Relaxed structures from a DFT study of interstitial F in HfO2 (P42/nmc)

They can include metastable forms and reference structures, such as a clean host or a free molecule. Learned potentials proposed many of the starting structures, and made any amorphous part.

A periodic cell (FHf48O96, charge +3), relaxed in r2SCAN:
145
Lattice="0 -7.1528 10.4038 7.1528 -10.7293 0 7.1528 10.7293 0" pbc="T T T"
O 8.062 -2.572 0.232
O 0.814 0.777 0.172
O 8.086 0.953 0.199
O 4.445 4.508 0.243
O 8.057 4.521 0.244
O 4.544 -6.197 0.279
O 11.523 -2.707 0.285
O 4.478 -2.631 0.297
O 4.51 0.976 0.253
O 11.577 0.958 0.298
O 8.045 8.109 0.26
O 7.875 -6.197 0.378
Hf 7.924 -8.13 1.103
Hf 8.046 -4.33 1.236
Hf 11.634 -0.887 1.232
Hf 8.122 2.739 1.245
Hf 4.496 -4.406 1.32
Hf 11.575 -4.441 1.329
Hf 4.5 -0.82 1.324
Hf 8.096 -0.808 1.304
Hf 4.665 2.765 1.254
Hf 11.645 2.758 1.335
Hf 8.034 6.31 1.278
Hf 0.895 -0.899 1.372
O 2.884 2.225 2.232
O 6.314 -7.75 2.336
O 9.311 -7.243 2.314
O 2.663 -4.379 2.288
O 6.321 -0.926 2.31
O 9.893 -0.858 2.328
O 13.369 -0.938 2.31
O 6.356 2.627 2.313
O 9.835 2.681 2.339
O 6.239 6.255 2.307
O 6.313 -4.612 2.364
O 9.786 -4.618 2.37
O 2.683 -0.9 2.351
O 7.993 -9.824 2.821
O 4.339 -6.21 2.849
O 8.104 0.855 2.847
O 8.05 4.503 2.833
O 11.575 -2.78 2.891
O 0.872 -2.667 2.888
O 4.524 -2.729 2.889
O 8.081 -2.706 2.851
O 4.528 0.757 2.906
O 11.715 1.047 2.888
O 4.549 4.353 2.857
Hf 2.609 -6.249 3.913
Hf 6.023 -6.227 3.936
F 8.023 -5.999 3.882
Hf 2.698 -2.726 3.863
Hf 13.377 -2.697 3.891
Hf 6.286 -2.634 3.935
Hf 9.83 -2.611 3.938
Hf 2.693 0.824 3.947
Hf 6.32 0.91 3.86
Hf 9.902 0.948 3.86
Hf 6.319 4.487 3.908
Hf 6.296 -9.836 3.955
Hf 10.051 -6.157 4.014
O 6.198 -11.643 4.914
O 9.636 -7.981 4.886
O 2.722 -4.481 4.919
O 13.361 -4.48 4.918
O 2.754 -0.987 4.933
O 6.165 -0.822 4.917
O 9.923 -0.811 4.913
O 6.201 2.692 4.908
O 9.843 2.71 4.94
O 6.47 -7.998 4.963
O 6.361 -4.453 5.014
O 9.716 -4.405 5.039
O 8.087 -10.008 5.418
O 8.035 -2.486 5.424
O 8.038 0.943 5.444
O 8.027 4.483 5.434
O 4.565 -9.768 5.5
O 4.55 -6.262 5.464
O 11.55 -6.226 5.495
O 0.87 -2.725 5.481
O 4.556 -2.697 5.493
O 11.587 -2.676 5.499
O 4.294 0.948 5.496
Hf 8.062 -8.33 6.527
Hf 11.621 -8.042 6.527
Hf 0.896 -4.479 6.522
Hf 4.506 -4.433 6.52
Hf 4.458 -0.878 6.463
Hf 11.649 -0.865 6.487
Hf 8.069 -0.753 6.541
Hf 8.068 2.707 6.489
Hf 8.05 -11.743 6.55
Hf 4.485 -8.036 6.563
Hf 11.623 -4.411 6.574
Hf 8.052 -4.141 6.567
O 8.088 -6.233 6.66
O 6.264 -11.641 7.542
O 9.836 -11.628 7.54
O 9.844 -8.129 7.533
O 2.686 -8.034 7.534
O 2.695 -4.468 7.501
O 13.421 -4.51 7.523
O 6.268 -0.893 7.516
O 9.858 -0.898 7.512
O 6.274 2.709 7.498
O 6.271 -8.033 7.577
O 6.271 -4.43 7.598
O 9.836 -4.409 7.618
O 8.031 -9.831 8.046
O 0.908 -6.263 8.022
O 8.044 -13.412 8.112
O 4.474 -9.801 8.089
O 11.626 -6.264 8.071
O 4.451 -6.247 8.067
O 8.076 -6.249 8.144
O 4.46 -2.673 8.078
O 11.659 -2.688 8.1
O 8.057 -2.639 8.055
O 4.499 0.888 8.075
O 8.065 0.911 8.066
Hf 2.709 -9.77 9.144
Hf 9.862 -9.791 9.09
Hf 6.243 -9.738 9.124
Hf 13.44 -6.285 9.054
Hf 2.654 -6.233 9.088
Hf 6.15 -6.21 9.141
Hf 2.691 -2.649 9.103
Hf 6.242 -2.615 9.086
Hf 9.877 -2.615 9.103
Hf 6.273 0.9 9.082
Hf 6.269 -13.327 9.181
Hf 9.963 -6.171 9.198
O 6.271 -15.224 10.117
O 9.742 -11.607 10.139
O 6.271 -11.509 10.148
O 13.242 -8.061 10.08
O 2.751 -7.989 10.147
O 9.884 -8.001 10.115
O 2.514 -4.448 10.085
O 6.255 -4.404 10.149
O 6.258 -0.85 10.126
O 9.855 -0.841 10.119
O 6.231 -7.972 10.156
O 9.881 -4.381 10.186

A periodic cell (FHf48O96, atomic moments summing to 0.9 μB), relaxed in r2SCAN:
145
Lattice="0 -7.1528 10.4038 7.1528 -10.7293 0 7.1528 10.7293 0" pbc="T T T"
O 7.085 -10.662 0.122
O 4.496 -6.292 0.3
O 7.983 -6.263 0.333
O 4.516 -2.698 0.31
O 7.964 -2.639 0.295
O 4.524 0.938 0.259
O 7.962 0.949 0.3
O 11.439 0.993 0.281
O 4.459 4.534 0.292
O 7.93 4.57 0.311
O 7.944 8.117 0.261
O 11.216 -2.71 0.447
F 1.827 0.979 0.763
Hf 4.498 -0.862 1.241
Hf 4.507 -4.472 1.327
Hf 8.044 -4.422 1.255
Hf 8.033 -0.844 1.298
Hf 11.57 -0.849 1.267
Hf 4.454 2.734 1.268
Hf 8.022 2.757 1.291
Hf 8.06 6.33 1.299
Hf 8.025 -7.936 1.4
Hf 11.609 -4.446 1.374
Hf 11.614 2.694 1.355
Hf 0.952 -0.967 1.51
O 6.292 -4.595 2.319
O 9.767 -4.595 2.32
O 2.678 -4.495 2.301
O 13.34 -1.101 2.292
O 6.236 -0.909 2.319
O 9.8 -0.891 2.334
O 6.234 2.7 2.298
O 9.817 2.658 2.31
O 6.294 6.31 2.326
O 6.24 -8.129 2.357
O 9.861 -7.959 2.35
O 2.803 -0.997 2.381
O 8.016 -6.434 2.934
O 4.458 -6.301 2.905
O 4.526 -2.834 2.913
O 0.938 -2.661 2.913
O 8.038 -2.718 2.875
O 11.62 0.839 2.885
O 4.45 0.919 2.866
O 8.022 0.892 2.882
O 4.503 4.527 2.895
O 8.047 4.451 2.905
O 8.024 -9.971 2.955
O 11.569 -2.828 2.973
Hf 6.222 -9.827 3.947
Hf 9.851 -6.272 3.882
Hf 2.672 -6.249 3.913
Hf 6.237 -6.25 3.936
Hf 2.759 -2.678 3.931
Hf 6.28 -2.659 3.916
Hf 9.8 -2.692 3.927
Hf 13.387 -2.697 3.901
Hf 2.703 0.889 3.927
Hf 6.235 0.914 3.878
Hf 9.804 0.884 3.886
Hf 6.267 4.478 3.918
O 6.242 -11.637 4.918
O 6.234 -8.06 4.941
O 9.823 -8.059 4.939
O 2.73 -4.474 4.908
O 6.259 -4.458 4.924
O 9.821 -4.486 4.925
O 13.393 -4.478 4.941
O 2.697 -0.879 4.941
O 6.277 -0.873 4.905
O 9.798 -0.897 4.913
O 6.284 2.689 4.891
O 9.835 2.685 4.907
O 4.468 -9.839 5.49
O 8.025 -9.837 5.515
O 4.504 -6.253 5.493
O 8.016 -6.264 5.502
O 11.599 -6.272 5.464
O 0.9 -2.686 5.505
O 8.035 -2.682 5.488
O 11.603 -2.67 5.519
O 4.476 -2.65 5.49
O 4.474 0.916 5.474
O 8.073 0.909 5.471
O 8.072 4.499 5.532
Hf 8.033 -11.625 6.507
Hf 8.051 -8.062 6.527
Hf 4.501 -8.045 6.504
Hf 11.586 -8.034 6.503
Hf 4.491 -4.458 6.483
Hf 8.026 -4.486 6.496
Hf 11.575 -4.477 6.485
Hf 4.456 -0.867 6.527
Hf 8.076 -0.896 6.476
Hf 11.654 -0.897 6.516
Hf 8.094 2.678 6.468
Hf 0.889 -4.448 6.559
O 6.263 -11.584 7.527
O 9.81 -11.637 7.503
O 9.829 -8.074 7.528
O 6.267 -8.01 7.527
O 2.706 -7.948 7.506
O 13.361 -4.498 7.533
O 2.721 -4.382 7.481
O 6.266 -4.401 7.523
O 9.796 -4.323 7.505
O 9.856 -0.859 7.507
O 6.288 -0.746 7.49
O 6.282 2.792 7.46
O 11.488 -6.188 8.022
O 8.012 -13.443 8.108
O 4.478 -9.785 8.086
O 8.038 -9.816 8.106
O 4.505 -6.191 8.07
O 8.05 -6.199 8.078
O 4.504 -2.563 8.081
O 11.64 -2.64 8.121
O 8.014 -2.536 8.106
O 4.446 0.865 8.091
O 8.103 0.992 8.053
O 0.932 -6.112 8.216
Hf 13.313 -6.244 8.969
Hf 6.311 0.872 8.994
Hf 2.723 -9.807 9.094
Hf 6.273 -9.828 9.117
Hf 2.772 -6.23 9.112
Hf 6.274 -6.211 9.116
Hf 2.7 -2.643 9.054
Hf 6.248 -2.615 9.143
Hf 9.822 -2.627 9.062
Hf 6.26 -13.454 9.166
Hf 9.831 -9.799 9.151
Hf 9.791 -6.191 9.154
O 12.66 -8.172 9.848
O 6.249 -11.631 10.118
O 9.649 -11.637 10.072
O 2.79 -8.06 10.103
O 6.228 -8.015 10.103
O 9.687 -7.978 10.12
O 2.766 -4.389 10.06
O 6.242 -4.405 10.105
O 9.669 -4.372 10.101
O 9.81 -0.851 10.118
O 6.124 -0.786 10.117
O 6.374 -15.268 10.159

A periodic cell (FHf20O40, charge -1), relaxed in r2SCAN:
61
Lattice="3.5764 7.1528 -5.2019 3.5764 7.1528 5.2019 7.1528 -3.5764 -5.2019" pbc="T T T"
O 9.921 2.789 -8.049
O 8.085 4.592 -7.416
Hf 6.295 4.384 -6.453
Hf 9.87 4.509 -6.435
O 6.358 2.607 -5.503
O 9.789 2.688 -5.47
O 6.238 6.174 -5.468
O 9.748 6.339 -5.509
O 13.657 9.735 -5.38
O 8.056 0.844 -4.941
O 4.573 4.345 -4.866
O 11.645 8.032 -4.926
O 8.06 4.448 -4.814
O 7.805 8.04 -4.803
Hf 8.102 2.585 -3.953
Hf 8.112 -0.946 -3.864
Hf 4.511 2.589 -3.857
Hf 4.551 6.153 -3.903
Hf 8.093 6.268 -3.871
Hf 8.103 9.815 -3.863
Hf 11.749 9.783 -3.855
Hf 11.701 6.257 -3.842
O 9.919 6.528 -2.962
O 6.281 -0.808 -2.905
O 6.321 2.704 -2.919
O 9.849 2.765 -2.861
O 6.274 6.472 -2.876
O 9.94 9.944 -2.927
O 2.748 2.725 -2.838
O 6.321 9.857 -2.841
O 8.135 0.776 -2.402
O 4.579 4.536 -2.26
O 11.744 8.14 -2.313
O 8.081 11.672 -2.256
O 4.517 0.938 -2.243
O 8.106 4.919 -2.217
O 4.493 8.238 -2.194
O 8.135 8.183 -2.236
Hf 6.383 0.934 -1.348
Hf 9.945 7.935 -1.294
Hf 6.328 8.007 -1.318
Hf 6.288 11.546 -1.285
Hf 2.698 0.858 -1.193
F 7.997 2.843 -1.213
Hf 9.803 4.327 -1.223
Hf 6.383 4.398 -1.229
Hf 2.795 4.461 -1.246
O 5.91 2.631 -0.284
O 2.645 2.702 -0.263
O 6.218 6.236 -0.252
O 9.908 6.175 -0.302
O 6.271 9.8 -0.23
O 8.083 7.997 0.319
O 0.996 0.839 0.377
O 4.375 4.511 0.369
O 8.048 4.471 0.426
O 4.381 8.068 0.372
Hf 4.499 6.274 1.347
Hf 8.06 6.258 1.399
O 6.26 6.389 2.357
O 4.44 8.152 2.982

A periodic cell (FHf20O40, charge -1), relaxed in r2SCAN:
61
Lattice="3.5764 7.1528 -5.2019 3.5764 7.1528 5.2019 7.1528 -3.5764 -5.2019" pbc="T T T"
O 9.919 2.347 -8.215
O 8.126 3.58 -7.207
F 8.191 5.811 -6.976
Hf 6.4 4.513 -6.616
Hf 9.818 4.414 -6.363
O 10.189 6.297 -5.681
O 9.952 2.544 -5.479
O 13.379 10.035 -5.516
O 6.242 2.834 -5.42
O 6.161 6.22 -5.447
O 8.018 0.907 -5.091
O 8.046 7.908 -4.986
O 11.724 8.122 -5.018
O 4.28 4.517 -4.825
O 8.207 4.497 -4.814
Hf 11.641 6.279 -4.067
Hf 8.13 -0.838 -3.992
Hf 8.143 2.622 -3.975
Hf 4.413 6.402 -4.043
Hf 8.054 9.708 -4.047
Hf 11.581 9.809 -3.851
Hf 4.606 2.796 -3.79
Hf 7.916 6.231 -3.76
O 6.357 -0.526 -3.136
O 9.831 6.07 -3.11
O 2.691 2.818 -3.038
O 6.305 9.647 -3.022
O 6.446 2.652 -2.88
O 9.858 2.885 -2.921
O 6.085 6.303 -2.864
O 9.679 9.794 -2.851
O 8.267 0.924 -2.46
O 4.286 8.091 -2.469
O 4.508 1.097 -2.37
O 11.471 7.939 -2.445
O 8.025 7.892 -2.34
O 8.068 11.799 -2.215
O 4.559 4.231 -2.144
O 7.997 4.653 -2.149
Hf 6.423 0.885 -1.455
Hf 2.588 4.425 -1.523
Hf 9.946 4.606 -1.492
Hf 6.129 8.073 -1.413
Hf 2.765 0.835 -1.339
Hf 9.756 8.213 -1.28
Hf 6.322 11.748 -1.184
Hf 6.267 4.477 -1.107
O 6.098 9.847 -0.468
O 2.781 2.696 -0.382
O 9.673 6.319 -0.438
O 6.294 2.595 -0.264
O 6.322 6.358 -0.281
O 0.911 1.013 0.117
O 4.456 7.976 0.178
O 8.063 8.239 0.222
O 4.701 4.44 0.443
O 7.851 4.537 0.643
Hf 8.078 6.483 1.225
Hf 4.506 6.245 1.307
O 6.29 6.332 2.298
O 4.601 8.121 2.773

A periodic cell (FHf20O40, charge +1), relaxed in r2SCAN:
61
Lattice="3.5764 7.1528 -5.2019 3.5764 7.1528 5.2019 7.1528 -3.5764 -5.2019" pbc="T T T"
O 9.635 2.594 -7.985
O 8.001 4.493 -7.642
Hf 6.292 4.193 -6.528
Hf 9.801 4.426 -6.545
F 6.815 6.132 -5.897
O 6.162 2.496 -5.51
O 9.942 2.701 -5.451
O 9.751 6.159 -5.469
O 13.311 9.782 -5.413
O 5.168 7.338 -5.111
O 8.006 4.319 -5.008
O 4.617 4.505 -5.029
O 8.064 8.015 -5.012
O 7.592 -2.565 -4.781
O 8.203 0.949 -4.815
O 11.377 8.031 -4.775
Hf 4.523 2.658 -3.957
Hf 8.053 6.185 -3.978
Hf 8.012 9.754 -3.98
Hf 11.554 9.91 -4.017
Hf 8.132 -0.748 -3.814
Hf 8.135 2.708 -3.8
Hf 11.629 6.262 -3.784
Hf 4.316 6.114 -3.709
O 6.251 5.904 -3.145
O 2.76 2.596 -2.861
O 6.286 2.796 -2.95
O 9.749 6.225 -2.875
O 9.806 9.755 -2.871
O 6.339 -0.95 -2.83
O 9.942 2.703 -2.822
O 6.3 9.876 -2.791
O 4.648 0.92 -2.431
O 8.096 4.412 -2.374
O 4.361 4.454 -2.363
O 7.897 7.931 -2.426
O 8.175 11.689 -2.403
O 4.493 7.855 -2.304
O 8.095 0.912 -2.24
O 11.574 7.792 -2.168
Hf 2.785 0.95 -1.525
Hf 6.253 4.458 -1.45
Hf 9.685 7.931 -1.431
Hf 6.43 11.686 -1.35
Hf 9.813 4.488 -1.302
Hf 6.314 0.824 -1.196
Hf 2.614 4.444 -1.205
Hf 6.197 8.147 -1.179
O 6.041 6.224 -0.479
O 6.23 2.701 -0.317
O 2.589 2.591 -0.213
O 9.736 6.327 -0.233
O 6.252 9.983 -0.218
O 4.371 4.378 0.246
O 7.978 4.533 0.19
O 7.868 8.024 0.211
O 4.535 8.111 0.312
Hf 4.524 6.211 1.159
Hf 8.141 6.285 1.311
O 6.274 6.541 2.132
O 4.443 8.246 2.982

A periodic cell (FHf48O96, charge +1), relaxed in r2SCAN:
145
Lattice="0 -7.1528 10.4038 7.1528 -10.7293 0 7.1528 10.7293 0" pbc="T T T"
O 8.073 0.907 0.25
O 4.471 -6.243 0.268
O 8.028 -6.233 0.282
O 8.025 -2.652 0.259
O 11.611 -2.684 0.286
O 4.456 -2.646 0.281
O 0.828 0.893 0.273
O 4.42 0.913 0.293
O 11.624 0.901 0.294
O 4.401 4.465 0.295
O 8.049 4.486 0.265
O 8.016 8.039 0.273
Hf 8.017 -8.044 1.269
Hf 4.449 -4.457 1.27
Hf 11.608 -4.469 1.281
Hf 8.059 -4.438 1.303
Hf 0.848 -0.897 1.287
Hf 4.447 -0.875 1.296
Hf 8.053 -0.868 1.273
Hf 11.592 -0.901 1.284
Hf 4.444 2.693 1.315
Hf 8.109 2.693 1.265
Hf 11.632 2.689 1.281
Hf 8.033 6.253 1.288
O 6.254 -0.722 2.25
O 6.243 -7.988 2.32
O 9.784 -8.018 2.278
O 9.841 -4.478 2.318
O 2.665 -4.419 2.295
O 6.237 -4.334 2.284
O 9.823 -0.905 2.32
O 13.369 -0.894 2.311
O 2.649 -0.824 2.309
O 6.293 2.643 2.292
O 9.869 2.83 2.289
O 6.246 6.276 2.298
O 7.967 -9.822 2.837
O 8.154 0.984 2.813
O 4.493 -6.153 2.877
O 8.01 -6.173 2.872
O 8.044 -2.69 2.852
O 11.598 -2.689 2.887
O 0.871 -2.638 2.869
O 4.457 -2.58 2.875
O 11.598 0.935 2.88
O 4.429 1 2.941
O 4.477 4.426 2.894
O 8.036 4.512 2.879
Hf 6.333 1.019 3.72
Hf 6.242 -2.834 3.843
Hf 6.224 -9.864 3.888
Hf 6.261 -6.331 3.907
Hf 9.806 -6.253 3.874
Hf 2.707 -6.239 3.874
Hf 2.651 -2.659 3.862
Hf 9.806 -2.696 3.898
Hf 13.38 -2.697 3.88
Hf 2.582 0.89 3.86
Hf 9.852 0.881 3.939
Hf 6.264 4.493 3.893
F 6.824 -0.945 4.596
O 9.575 -8.02 4.83
O 6.225 -11.642 4.91
O 6.205 -8.09 4.912
O 6.193 -4.525 4.879
O 9.802 -4.48 4.913
O 13.336 -4.48 4.901
O 2.773 -4.419 4.895
O 2.64 -0.933 4.937
O 9.801 -0.91 4.927
O 6.174 2.706 4.92
O 9.816 2.699 4.89
O 5.183 0.318 5.376
O 4.429 -9.858 5.486
O 7.997 -9.877 5.457
O 4.441 -6.283 5.479
O 7.948 -6.251 5.499
O 11.535 -6.257 5.499
O 0.85 -2.727 5.476
O 8.045 -2.738 5.504
O 11.597 -2.676 5.476
O 4.668 -2.611 5.476
O 8.065 0.916 5.464
O 8.043 4.485 5.47
O 3.962 1.083 5.586
Hf 8.021 -11.649 6.446
Hf 4.491 -4.472 6.439
Hf 4.496 -8.056 6.5
Hf 8.082 -8.066 6.474
Hf 0.903 -4.481 6.544
Hf 8.085 -4.492 6.522
Hf 11.635 -4.439 6.479
Hf 8.134 -0.906 6.496
Hf 11.655 -0.901 6.506
Hf 8.098 2.688 6.47
Hf 11.713 -7.903 6.609
Hf 4.375 -1.012 6.716
O 6.313 -1.06 7.417
O 6.282 -11.668 7.516
O 2.692 -8.107 7.509
O 6.263 -8.061 7.496
O 9.865 -8.061 7.503
O 9.879 -4.569 7.522
O 13.399 -4.585 7.501
O 2.718 -4.488 7.493
O 6.251 -4.456 7.498
O 9.883 -0.959 7.527
O 6.329 2.616 7.542
O 9.711 -11.69 7.599
O 8.016 -13.546 8.098
O 4.489 -9.871 8.085
O 8.054 -9.795 8.067
O 11.663 -6.373 8.122
O 0.932 -6.277 8.082
O 4.481 -6.291 8.072
O 8.052 -6.278 8.081
O 8.113 -2.761 8.099
O 11.648 -2.744 8.068
O 4.431 -2.647 8.108
O 4.493 0.761 8.107
O 8.071 0.786 8.076
Hf 6.256 -13.384 9.116
Hf 2.705 -9.822 9.097
Hf 6.282 -9.799 9.096
Hf 9.828 -9.826 9.103
Hf 2.718 -6.253 9.096
Hf 9.836 -6.255 9.093
Hf 6.27 -6.247 9.081
Hf 13.467 -6.246 9.126
Hf 2.63 -2.678 9.147
Hf 6.304 -2.697 9.055
Hf 9.876 -2.669 9.112
Hf 6.299 0.89 9.108
O 6.249 -15.186 10.117
O 6.24 -11.601 10.104
O 9.797 -11.601 10.146
O 13.405 -8.065 10.117
O 2.645 -8.044 10.109
O 6.246 -8.021 10.096
O 9.841 -8.049 10.117
O 2.62 -4.485 10.106
O 6.245 -4.466 10.102
O 9.841 -4.469 10.115
O 6.236 -0.918 10.078
O 9.856 -0.883 10.116

A periodic cell (FHf20O40, charge +3), relaxed in r2SCAN:
61
Lattice="3.5764 7.1528 -5.2019 3.5764 7.1528 5.2019 7.1528 -3.5764 -5.2019" pbc="T T T"
O 9.869 2.752 -8.041
O 8.069 4.549 -7.505
Hf 6.189 4.612 -6.655
Hf 9.944 4.499 -6.637
F 7.063 3.179 -5.484
O 6.543 6.24 -5.502
O 9.535 6.202 -5.543
O 9.751 2.789 -5.396
O 13.442 9.693 -5.392
O 8.036 0.87 -5.067
O 8.043 8.24 -5.054
O 4.703 4.428 -4.984
O 11.524 7.981 -5.027
Hf 8.084 -0.98 -4.031
Hf 11.696 6.238 -3.95
Hf 4.485 6.182 -3.883
Hf 8.042 6.555 -3.934
Hf 11.635 9.767 -3.944
Hf 8.086 9.925 -3.87
Hf 8.101 2.437 -3.796
Hf 4.433 2.786 -3.754
O 8.172 4.505 -3.643
O 9.902 6.411 -2.965
O 6.321 -0.938 -2.925
O 6.262 6.251 -2.859
O 6.264 9.84 -2.897
O 2.66 2.605 -2.842
O 9.85 2.642 -2.774
O 6.294 2.757 -2.819
O 9.868 9.836 -2.797
O 4.518 8.064 -2.48
O 11.754 8.094 -2.472
O 4.506 0.887 -2.43
O 8.029 0.863 -2.403
O 4.415 4.452 -2.373
O 8.06 8.052 -2.426
O 8.008 11.6 -2.403
O 8.12 4.565 -2.183
Hf 9.992 7.873 -1.524
Hf 2.736 0.928 -1.355
Hf 6.251 8.036 -1.379
Hf 6.234 11.546 -1.357
Hf 6.224 0.904 -1.29
Hf 6.172 4.483 -1.272
Hf 9.995 4.309 -1.217
Hf 2.653 4.553 -1.223
O 2.579 2.695 -0.312
O 9.96 6.175 -0.344
O 6.126 6.262 -0.28
O 6.299 2.727 -0.224
O 6.315 9.844 -0.247
O 4.431 8.114 0.126
O 8.924 8.742 0.056
O 0.965 0.751 0.161
O 8.111 4.438 0.244
O 4.403 4.5 0.212
O 7.793 7.817 0.168
Hf 4.44 6.352 1.229
Hf 8.095 6.108 1.388
O 6.231 6.211 2.31
O 4.48 8.007 2.765

A periodic cell (FHf20O40, charge +3), relaxed in r2SCAN:
61
Lattice="3.5764 7.1528 -5.2019 3.5764 7.1528 5.2019 7.1528 -3.5764 -5.2019" pbc="T T T"
O 9.783 2.677 -8.027
O 8.029 4.297 -7.571
Hf 9.838 4.441 -6.607
Hf 6.207 4.37 -6.502
O 6.175 2.612 -5.402
O 9.814 2.72 -5.427
O 9.845 6.197 -5.424
O 6.14 6.334 -5.427
O 13.352 9.888 -5.436
O 4.458 4.488 -5.015
O 7.937 4.486 -5.023
O 8.056 8.037 -5.047
O 8.056 0.903 -4.938
O 11.558 8.053 -4.911
Hf 7.956 2.703 -4.007
Hf 11.702 6.234 -3.992
Hf 4.212 6.311 -4.025
O 6.253 6.363 -3.959
Hf 8.023 9.849 -4.046
Hf 8.09 -0.859 -3.899
Hf 4.476 2.708 -3.914
Hf 8.316 6.246 -3.929
Hf 11.505 9.867 -3.848
O 6.278 -0.945 -2.794
O 2.653 2.738 -2.809
O 6.309 2.775 -2.818
O 9.622 2.818 -2.808
O 10.015 6.242 -2.801
O 6.327 9.847 -2.825
O 9.665 9.883 -2.798
O 4.536 1.077 -2.422
O 4.501 4.555 -2.428
O 7.974 4.777 -2.383
O 8.007 7.86 -2.429
O 4.523 7.976 -2.445
O 3.018 -0.885 -2.324
O 8.039 0.823 -2.331
O 11.58 8.208 -2.306
Hf 2.722 1.059 -1.369
Hf 6.262 4.289 -1.351
Hf 2.683 4.533 -1.355
Hf 9.79 8.044 -1.356
Hf 6.272 8.296 -1.351
Hf 6.277 0.843 -1.283
Hf 9.833 4.541 -1.334
Hf 6.247 11.723 -1.314
F 6.179 6.29 -1.022
O 6.251 2.635 -0.204
O 2.698 2.75 -0.222
O 9.76 6.334 -0.227
O 6.245 9.959 -0.227
O 0.77 0.998 0.175
O 4.51 4.522 0.17
O 7.959 4.519 0.197
O 4.565 8.036 0.156
O 7.875 8.052 0.184
Hf 8.226 6.288 1.209
Hf 4.17 6.295 1.282
O 6.214 6.261 1.486
O 4.425 4.734 2.816
O 4.512 7.907 2.799

A periodic cell (FHf20O40, charge +3), relaxed in r2SCAN:
61
Lattice="3.5764 7.1528 -5.2019 3.5764 7.1528 5.2019 7.1528 -3.5764 -5.2019" pbc="T T T"
O 9.78 2.572 -8.131
O 8.049 4.484 -7.602
Hf 6.277 4.431 -6.503
Hf 9.816 4.541 -6.516
O 13.157 9.787 -5.556
O 9.952 2.713 -5.523
O 9.746 6.317 -5.47
O 6.245 2.691 -5.389
O 6.199 6.238 -5.394
O 8.103 0.916 -5.01
O 8.067 4.465 -5.019
O 11.663 8.018 -4.984
O 7.927 8.106 -4.977
O 4.35 4.435 -4.879
Hf 8.053 6.273 -4.001
Hf 4.488 2.608 -3.885
Hf 8.031 2.724 -3.904
Hf 11.667 6.3 -3.859
Hf 11.559 9.851 -3.943
Hf 7.964 -0.71 -3.75
Hf 4.587 6.089 -3.701
Hf 8.11 9.722 -3.67
O 9.844 2.778 -2.934
O 9.798 6.198 -2.889
O 6.227 -0.887 -2.814
O 6.256 2.662 -2.809
O 6.364 6.311 -2.786
O 6.216 9.793 -2.762
O 2.718 2.734 -2.707
O 9.898 9.858 -2.75
O 7.986 4.441 -2.454
O 4.434 7.99 -2.502
O 4.501 0.883 -2.388
O 8.065 0.886 -2.373
O 11.516 7.984 -2.416
O 4.523 4.575 -2.27
O 8.085 8.096 -2.316
O 8.04 11.52 -2.266
Hf 2.766 0.707 -1.454
Hf 2.563 4.631 -1.498
Hf 9.771 4.579 -1.531
Hf 6.21 8.002 -1.35
Hf 6.266 0.945 -1.285
Hf 6.324 4.454 -1.262
Hf 6.303 11.428 -1.255
Hf 9.831 8.032 -1.198
O 6.298 2.655 -0.185
O 9.964 6.195 -0.226
O 6.225 6.285 -0.219
O 6.305 9.726 -0.16
O 7.167 14.216 -0.077
F 1.803 1.811 -0.011
O 3.568 3.662 0.076
O 8.015 4.498 0.181
O 4.424 8.147 0.156
O 8.147 7.987 0.269
O 4.728 4.516 0.355
Hf 8.038 6.207 1.283
Hf 4.424 6.45 1.255
O 6.24 6.259 2.371
O 4.514 8.083 2.761

A periodic cell (FHf20O40, charge +3), relaxed in HSE06:
61
Lattice="3.5764 7.1528 -5.2019 3.5764 7.1528 5.2019 7.1528 -3.5764 -5.2019" pbc="T T T"
O 9.779 2.666 -7.987
O 7.914 4.455 -7.67
F 7.996 1.252 -6.65
Hf 9.764 4.5 -6.627
Hf 6.294 4.447 -6.442
O 9.817 6.336 -5.583
O 6.301 6.254 -5.482
O 13.387 9.804 -5.374
O 6.397 2.686 -5.292
O 9.668 2.683 -5.34
O 8.099 4.62 -5.082
O 7.99 8.206 -5.053
O 4.447 4.373 -4.995
O 11.438 8.182 -4.932
Hf 11.453 6.22 -4.174
Hf 8.046 -1.157 -3.951
Hf 8.01 6.409 -3.974
Hf 11.598 10.008 -3.98
Hf 4.794 2.657 -3.854
Hf 8.167 3.01 -3.879
Hf 4.413 6.15 -3.894
Hf 8.063 9.935 -3.839
O 7.909 0.921 -3.699
O 6.224 -1.221 -3.011
O 2.919 2.338 -2.973
O 9.846 6.68 -2.989
O 6.252 6.155 -2.909
O 6.24 9.923 -2.887
O 9.836 9.688 -2.791
O 9.856 2.644 -2.724
O 6.435 2.791 -2.663
O 8.217 4.639 -2.477
O 4.494 7.969 -2.501
O 7.86 8.071 -2.451
O 4.628 0.855 -2.447
O 4.536 4.43 -2.384
O 8.129 11.607 -2.356
O 7.968 0.778 -2.268
Hf 2.633 0.885 -1.351
Hf 6.399 4.614 -1.372
Hf 9.586 8.049 -1.37
Hf 6.154 8.095 -1.319
Hf 6.36 11.606 -1.307
Hf 9.921 4.443 -1.243
Hf 2.867 4.561 -1.219
Hf 6.189 1.127 -1.12
O 2.437 2.762 -0.342
O 10.073 6.335 -0.344
O 6 9.852 -0.341
O 6.258 6.319 -0.238
O 6.214 2.914 -0.126
O 0.928 0.733 0.095
O 8.128 4.578 0.113
O 4.313 7.974 0.07
O 8.081 8.108 0.144
O 4.36 4.547 0.269
Hf 4.444 6.325 1.309
Hf 8.012 6.346 1.314
O 6.226 6.416 2.345
O 5.713 10.674 2.251
O 4.385 8.184 2.695
